Relaxed structures: NiS

Films of NiS with (10-10) faces were cut to different thicknesses. Each has the bulk's composition, and bare surfaces. The in-plane lattice was held at the bulk's, and all atoms relaxed.

The (10-10) surface of NiS (P63/mmc), 12.0 Å film, relaxed in PBE (VASP):
16
Lattice="3.4495 0 0 0 5.1913 0 0 0 23.9567" pbc="T T F"
S 0 1.233 6.566
Ni 1.725 2.49 7.57
Ni 1.725 5.168 7.57
S 0 3.829 8.372
S 1.725 1.233 9.544
Ni 0 2.532 10.443
Ni 0 5.125 10.443
S 1.725 3.829 11.44
S 0 1.233 12.516
Ni 1.725 2.529 13.514
Ni 1.725 5.128 13.514
S 0 3.829 14.412
S 1.725 1.233 15.585
Ni 0 2.572 16.387
Ni 0 5.085 16.387
S 1.725 3.829 17.391
